Relaxed structures: MgSe

The amount of S in MgSe was varied, by putting it in place of one Se atom in cells of 72, 48 and 32 atoms. In each cell the atoms and the lattice relaxed.

MgSe (P63mc), relaxed in vdW-DF3-opt1 (Quantum ESPRESSO):
{"group": "P6_3mc", "cell": {"a": 4.213, "c": 6.801}, "sites": [["Mg", "2b", "1/3", "2/3", 0.0001], ["Se", "2b", "1/3", "2/3", 0.6215]]}

S substituting for Se in MgSe (P63mc), 2.78% S, relaxed in HSE06 (our DFT code):
{"group": "P3m1", "cell": {"a": 12.67, "c": 13.604}, "sites": [["Mg", "1a", 0, 0, 0.4926], ["Mg", "1a", 0, 0, 0.9991], ["Mg", "1b", "1/3", "2/3", 0.0005], ["Mg", "1b", "1/3", "2/3", 0.5004], ["Mg", "1c", "2/3", "1/3", 0.0002], ["Mg", "1c", "2/3", "1/3", 0.5007], ["Mg", "3d", 0.1072, 0.2145, 0.2529], ["Mg", "3d", 0.1108, 0.2217, 0.7484], ["Mg", "3d", 0.1109, 0.5555, 0.7506], ["Mg", "3d", 0.111, 0.5555, 0.2503], ["Mg", "3d", 0.4441, 0.222, 0.7507], ["Mg", "3d", 0.4444, 0.2222, 0.2504], ["Mg", "6e", 0.0004, 0.3327, 0.0009], ["Mg", "6e", 0.3335, 0.0002, 0.4999], ["S", "1a", 0, 0, 0.3104], ["Se", "1a", 0, 0, 0.8097], ["Se", "1b", "1/3", "2/3", 0.3108], ["Se", "1b", "1/3", "2/3", 0.8107], ["Se", "1c", "2/3", "1/3", 0.311], ["Se", "1c", "2/3", "1/3", 0.8106], ["Se", "3d", 0.1103, 0.2206, 0.5583], ["Se", "3d", 0.1104, 0.2207, 0.0627], ["Se", "3d", 0.1109, 0.5554, 0.0606], ["Se", "3d", 0.1109, 0.5555, 0.5607], ["Se", "3d", 0.4443, 0.2222, 0.5609], ["Se", "3d", 0.4444, 0.2222, 0.0606], ["Se", "6e", 0.0003, 0.332, 0.3103], ["Se", "6e", 0.0005, 0.333, 0.8108]]}

S substituting for Se in MgSe (P63mc), 2.78% S, relaxed in PBEsol (VASP):
{"group": "P3m1", "cell": {"a": 12.644, "c": 13.54}, "sites": [["Mg", "1a", 0, 0, 0.4926], ["Mg", "1a", 0, 0, 0.9991], ["Mg", "1b", "1/3", "2/3", 0.0007], ["Mg", "1b", "1/3", "2/3", 0.5006], ["Mg", "1c", "2/3", "1/3", 0.0003], ["Mg", "1c", "2/3", "1/3", 0.501], ["Mg", "3d", 0.1072, 0.2144, 0.2532], ["Mg", "3d", 0.1108, 0.2217, 0.7484], ["Mg", "3d", 0.1109, 0.5554, 0.7509], ["Mg", "3d", 0.111, 0.5555, 0.2505], ["Mg", "3d", 0.444, 0.222, 0.7509], ["Mg", "3d", 0.4444, 0.2222, 0.2505], ["Mg", "6e", 0.0004, 0.3327, 0.0011], ["Mg", "6e", 0.3335, 0.0002, 0.5], ["S", "1a", 0, 0, 0.3102], ["Se", "1a", 0, 0, 0.8094], ["Se", "1b", "1/3", "2/3", 0.3106], ["Se", "1b", "1/3", "2/3", 0.8105], ["Se", "1c", "2/3", "1/3", 0.3109], ["Se", "1c", "2/3", "1/3", 0.8104], ["Se", "3d", 0.1103, 0.2206, 0.558], ["Se", "3d", 0.1103, 0.2207, 0.0627], ["Se", "3d", 0.1109, 0.5554, 0.0604], ["Se", "3d", 0.1109, 0.5555, 0.5606], ["Se", "3d", 0.4443, 0.2221, 0.5608], ["Se", "3d", 0.4444, 0.2222, 0.0604], ["Se", "6e", 0.0003, 0.332, 0.31], ["Se", "6e", 0.0005, 0.3329, 0.8107]]}

S substituting for Se in MgSe (P63mc), 2.78% S, relaxed in r2SCAN (our DFT code):
{"group": "P3m1", "cell": {"a": 12.651, "c": 13.605}, "sites": [["Mg", "1a", 0, 0, 0.4927], ["Mg", "1a", 0, 0, 0.999], ["Mg", "1b", "1/3", "2/3", 0.0004], ["Mg", "1b", "1/3", "2/3", 0.5003], ["Mg", "1c", "2/3", "1/3", 0.0001], ["Mg", "1c", "2/3", "1/3", 0.5006], ["Mg", "3d", 0.1073, 0.2147, 0.2527], ["Mg", "3d", 0.1108, 0.2217, 0.7483], ["Mg", "3d", 0.1109, 0.5555, 0.7505], ["Mg", "3d", 0.111, 0.5555, 0.2502], ["Mg", "3d", 0.4441, 0.222, 0.7506], ["Mg", "3d", 0.4444, 0.2222, 0.2502], ["Mg", "6e", 0.0004, 0.3327, 0.0008], ["Mg", "6e", 0.3335, 0.0002, 0.4998], ["S", "1a", 0, 0, 0.3105], ["Se", "1a", 0, 0, 0.8099], ["Se", "1b", "1/3", "2/3", 0.3109], ["Se", "1b", "1/3", "2/3", 0.8108], ["Se", "1c", "2/3", "1/3", 0.311], ["Se", "1c", "2/3", "1/3", 0.8107], ["Se", "3d", 0.1103, 0.2207, 0.5585], ["Se", "3d", 0.1104, 0.2208, 0.0627], ["Se", "3d", 0.1109, 0.5555, 0.0607], ["Se", "3d", 0.1109, 0.5555, 0.5608], ["Se", "3d", 0.4443, 0.2222, 0.561], ["Se", "3d", 0.4444, 0.2222, 0.0607], ["Se", "6e", 0.0002, 0.332, 0.3104], ["Se", "6e", 0.0005, 0.333, 0.8109]]}

S substituting for Se in MgSe (P63mc), 4.17% S, relaxed in HSE06 (our DFT code):
{"group": "R3", "cell": {"a": 14.619, "c": 20.394}, "sites": [["Mg", "3a", 0, 0, 0.3287], ["Mg", "3a", 0, 0, 0.6667], ["Mg", "3a", 0, 0, 0.9993], ["Mg", "9b", 0.0001, 0.5, 0.9998], ["Mg", "9b", 0.0005, 0.6669, 0.5005], ["Mg", "9b", 0.0006, 0.5003, 0.6674], ["Mg", "9b", 0.001, 0.168, 0.8334], ["Mg", "9b", 0.1607, 0.0001, 0.1686], ["Mg", "9b", 0.1667, 0.334, 0.6671], ["Mg", "9b", 0.1669, 0.4994, 0.1661], ["S", "3a", 0, 0, 0.2072], ["Se", "3a", 0, 0, 0.5402], ["Se", "3a", 0, 0, 0.873], ["Se", "9b", 0, 0.1669, 0.707], ["Se", "9b", 0.0001, 0.1656, 0.0417], ["Se", "9b", 0.0002, 0.4994, 0.2072], ["Se", "9b", 0.0003, 0.6667, 0.3739], ["Se", "9b", 0.0018, 0.5008, 0.8732], ["Se", "9b", 0.1656, 0.0001, 0.3726], ["Se", "9b", 0.1676, 0.3353, 0.8741]]}

S substituting for Se in MgSe (P63mc), 4.17% S, relaxed in PBEsol (VASP):
{"group": "R3", "cell": {"a": 14.587, "c": 20.299}, "sites": [["Mg", "3a", 0, 0, 0.3287], ["Mg", "3a", 0, 0, 0.6669], ["Mg", "3a", 0, 0, 0.9993], ["Mg", "9b", 0, 0.5, 0.9997], ["Mg", "9b", 0.0006, 0.6669, 0.5006], ["Mg", "9b", 0.0007, 0.5004, 0.6676], ["Mg", "9b", 0.001, 0.1681, 0.8335], ["Mg", "9b", 0.1606, 0.0002, 0.1688], ["Mg", "9b", 0.1667, 0.334, 0.6673], ["Mg", "9b", 0.1669, 0.4995, 0.166], ["S", "3a", 0, 0, 0.207], ["Se", "3a", 0, 0, 0.5401], ["Se", "3a", 0, 0, 0.8728], ["Se", "9b", 0, 0.1669, 0.7069], ["Se", "9b", 0, 0.1656, 0.0417], ["Se", "9b", 0.0002, 0.4994, 0.2071], ["Se", "9b", 0.0004, 0.6668, 0.3739], ["Se", "9b", 0.0018, 0.5007, 0.873], ["Se", "9b", 0.1655, 0, 0.3724], ["Se", "9b", 0.1676, 0.3353, 0.8741]]}

S substituting for Se in MgSe (P63mc), 4.17% S, relaxed in r2SCAN (our DFT code):
{"group": "R3", "cell": {"a": 14.598, "c": 20.395}, "sites": [["Mg", "3a", 0, 0, 0.3288], ["Mg", "3a", 0, 0, 0.6666], ["Mg", "3a", 0, 0, 0.9993], ["Mg", "9b", 0.0001, 0.5, 0.9997], ["Mg", "9b", 0.0005, 0.6669, 0.5004], ["Mg", "9b", 0.0006, 0.5004, 0.6673], ["Mg", "9b", 0.001, 0.168, 0.8333], ["Mg", "9b", 0.1608, 0.0001, 0.1685], ["Mg", "9b", 0.1667, 0.334, 0.6671], ["Mg", "9b", 0.1669, 0.4994, 0.166], ["S", "3a", 0, 0, 0.2072], ["Se", "3a", 0, 0, 0.5402], ["Se", "3a", 0, 0, 0.8731], ["Se", "9b", 0, 0.1669, 0.707], ["Se", "9b", 0.0001, 0.1657, 0.0417], ["Se", "9b", 0.0002, 0.4994, 0.2072], ["Se", "9b", 0.0003, 0.6667, 0.374], ["Se", "9b", 0.0017, 0.5008, 0.8733], ["Se", "9b", 0.1656, 0.0001, 0.3727], ["Se", "9b", 0.1676, 0.3352, 0.8742]]}

S substituting for Se in MgSe (P63mc), 6.25% S, relaxed in HSE06 (our DFT code):
32
Lattice="0 7.3019 -6.7903 0 -7.3019 -6.7903 -8.4316 0 -6.7903" pbc="T T T"
Mg -8.429 -2.445 -16.957
Mg -6.338 1.227 -16.988
Se -4.204 -2.426 -14.433
Se -6.325 1.221 -14.408
Mg -6.314 -1.217 -13.588
Mg -2.108 -1.219 -13.569
Mg -4.206 2.425 -13.59
Se -4.207 -4.883 -11.008
Se -6.332 -1.22 -11.005
Se -2.108 -1.225 -10.996
Se -4.194 2.455 -11.009
Se -0.021 2.455 -11.009
Se -6.315 6.082 -11.005
Mg -4.218 -2.445 -10.167
Mg -6.31 1.227 -10.198
Mg -2.108 1.207 -10.167
Mg -4.144 4.916 -10.23
Se -2.108 -6.103 -7.645
Se -4.204 -2.427 -7.585
Se -0.012 -2.427 -7.585
Se -6.323 1.221 -7.617
Se -2.108 1.2 -7.585
Se -0.011 4.876 -7.643
Mg -0.01 -4.877 -6.8
Mg -6.334 -1.217 -6.797
Mg -4.216 2.445 -6.798
Mg 0 2.445 -6.798
Mg -2.108 -1.218 -6.695
S -2.108 -1.215 -4.22
Se -0.009 2.419 -4.218
Mg -0.072 -2.386 -3.44
Mg -2.108 1.133 -3.44

S substituting for Se in MgSe (P63mc), 6.25% S, relaxed in PBEsol (VASP):
32
Lattice="0 7.2863 -6.7592 0 -7.2863 -6.7592 -8.414 0 -6.7592" pbc="T T T"
Mg -8.412 -2.441 -16.879
Mg -6.326 1.225 -16.914
Se -4.195 -2.42 -14.368
Se -6.312 1.218 -14.34
Mg -6.299 -1.215 -13.528
Mg -2.103 -1.216 -13.507
Mg -4.196 2.418 -13.531
Se -4.198 -4.872 -10.955
Se -6.317 -1.219 -10.952
Se -4.184 2.45 -10.956
Se -0.023 2.45 -10.956
Se -6.304 6.068 -10.952
Se -2.103 -1.224 -10.942
Mg -6.295 1.225 -10.155
Mg -4.135 4.906 -10.189
Mg -4.209 -2.441 -10.12
Mg -2.103 1.204 -10.121
Se -2.103 -6.091 -7.611
Se -6.309 1.218 -7.581
Se -0.012 4.866 -7.609
Se -4.195 -2.422 -7.545
Se -0.012 -2.422 -7.545
Se -2.103 1.198 -7.546
Mg -0.011 -4.868 -6.772
Mg -6.322 -1.215 -6.768
Mg -4.207 2.442 -6.769
Mg 0 2.442 -6.769
Mg -2.103 -1.215 -6.666
S -2.103 -1.212 -4.199
Se -0.009 2.414 -4.195
Mg -0.072 -2.38 -3.43
Mg -2.103 1.13 -3.43

S substituting for Se in MgSe (P63mc), 6.25% S, relaxed in r2SCAN (our DFT code):
32
Lattice="0 7.2916 -6.7907 0 -7.2915 -6.7906 -8.4197 0 -6.7907" pbc="T T T"
Mg -8.417 -2.441 -16.958
Mg -6.329 1.225 -16.987
Se -4.199 -2.423 -14.435
Se -6.316 1.219 -14.41
Mg -6.305 -1.216 -13.587
Mg -2.105 -1.217 -13.569
Mg -4.2 2.422 -13.59
Se -4.202 -4.875 -11.01
Se -6.323 -1.218 -11.007
Se -2.105 -1.224 -10.999
Se -4.189 2.451 -11.011
Se -0.021 2.451 -11.011
Se -6.307 6.073 -11.007
Mg -4.212 -2.442 -10.167
Mg -6.301 1.225 -10.197
Mg -2.105 1.206 -10.167
Mg -4.14 4.908 -10.229
Se -2.105 -6.094 -7.646
Se -4.198 -2.424 -7.587
Se -0.012 -2.424 -7.587
Se -6.314 1.219 -7.619
Se -2.105 1.199 -7.587
Se -0.011 4.869 -7.644
Mg -0.01 -4.87 -6.799
Mg -6.325 -1.216 -6.796
Mg -4.21 2.441 -6.797
Mg 0 2.441 -6.797
Mg -2.105 -1.216 -6.697
S -2.105 -1.213 -4.221
Se -0.008 2.416 -4.219
Mg -0.07 -2.384 -3.438
Mg -2.105 1.134 -3.438

S substituting for Se in MgSe (P63mc), 6.25% S, relaxed in vdW-DF3-opt1 (Quantum ESPRESSO):
32
Lattice="0 7.2754 -6.7776 0 -7.2754 -6.7775 -8.4012 0 -6.7776" pbc="T T T"
Mg -6.316 1.223 -16.956
Mg -8.399 -2.437 -16.922
Se -4.189 -2.417 -14.41
Se -6.302 1.216 -14.383
Mg -6.29 -1.213 -13.561
Mg -4.19 2.416 -13.564
Mg -2.1 -1.214 -13.541
Se -4.192 -4.865 -10.988
Se -6.308 -1.216 -10.986
Se -2.1 -1.222 -10.976
Se -4.178 2.446 -10.99
Se -0.022 2.446 -10.99
Se -6.294 6.059 -10.986
Mg -6.286 1.223 -10.178
Mg -4.129 4.899 -10.211
Mg -4.203 -2.437 -10.145
Mg -2.1 1.202 -10.145
Se -2.1 -6.081 -7.634
Se -4.188 -2.418 -7.57
Se -0.012 -2.418 -7.57
Se -6.299 1.216 -7.605
Se -2.1 1.195 -7.571
Se -0.012 4.858 -7.632
Mg -0.01 -4.86 -6.786
Mg -6.312 -1.213 -6.783
Mg -4.201 2.437 -6.784
Mg 0 2.437 -6.784
Mg -2.1 -1.213 -6.68
S -2.1 -1.21 -4.213
Se -0.009 2.41 -4.211
Mg -0.071 -2.377 -3.434
Mg -2.1 1.129 -3.434
